Relaxed structures: SnSb2Te4

One point defect at a time was put into a sheet of SnSb2Te4: Sn vacancy; Sb-on-Sn antisite. The perfect cell has 28 atoms. Its lattice was held, and the atoms relaxed.

A neutral Sn vacancy in a sheet of SnSb2Te4, 28-atom cell, relaxed in PBE (GPAW):
27
Lattice="8.7175 0 0 -4.3588 7.5496 0 0 0 24.0975" pbc="T T F"
Te 0 0 6.563
Te -2.13 3.804 6.635
Te 2.13 3.804 6.635
Te 0 7.492 6.635
Sb 2.188 1.263 8.205
Sb 6.529 1.263 8.205
Sb 4.359 5.023 8.205
Sb 0 5.033 8.524
Te 0 2.45 10.249
Te 4.359 2.517 10.185
Te -2.237 6.324 10.249
Te 2.237 6.324 10.249
Sn 4.359 0 12.049
Sn -2.179 3.775 12.049
Sn 2.179 3.775 12.049
Te 2.122 1.225 13.849
Te 6.595 1.225 13.849
Te 4.359 5.099 13.849
Te 0 5.033 13.913
Sb 4.359 2.517 15.574
Sb 0 2.527 15.892
Sb -2.171 6.286 15.892
Sb 2.171 6.286 15.892
Te 0 0 17.534
Te 4.359 0.057 17.462
Te 2.229 3.746 17.462
Te 6.488 3.746 17.462

A neutral Sb-on-Sn antisite in a sheet of SnSb2Te4, 28-atom cell, spin-polarized, relaxed in PBE (GPAW):
28
Lattice="8.7175 0 0 -4.3588 7.5496 0 0 0 24.0975" pbc="T T F"
Te 0 0 6.495
Te 4.359 0.026 6.505
Te 2.202 3.762 6.505
Te 6.516 3.762 6.505
Sb 0 5.033 8.099
Sb 2.176 1.256 8.154
Sb 6.541 1.256 8.154
Sb 4.359 5.037 8.154
Te 4.359 2.517 10.135
Te 0 2.499 10.17
Te -2.195 6.3 10.17
Te 2.195 6.3 10.17
Sb 0 0 12.049
Sn 4.359 0 12.049
Sn -2.179 3.775 12.049
Sn 2.179 3.775 12.049
Te 2.164 1.249 13.927
Te 6.554 1.249 13.927
Te 4.359 5.051 13.927
Te 0 5.033 13.962
Sb 0 2.513 15.943
Sb -2.183 6.293 15.943
Sb 2.183 6.293 15.943
Sb 4.359 2.517 15.999
Te 0 0 17.603
Te -2.157 3.788 17.592
Te 2.157 3.788 17.592
Te 0 7.524 17.592
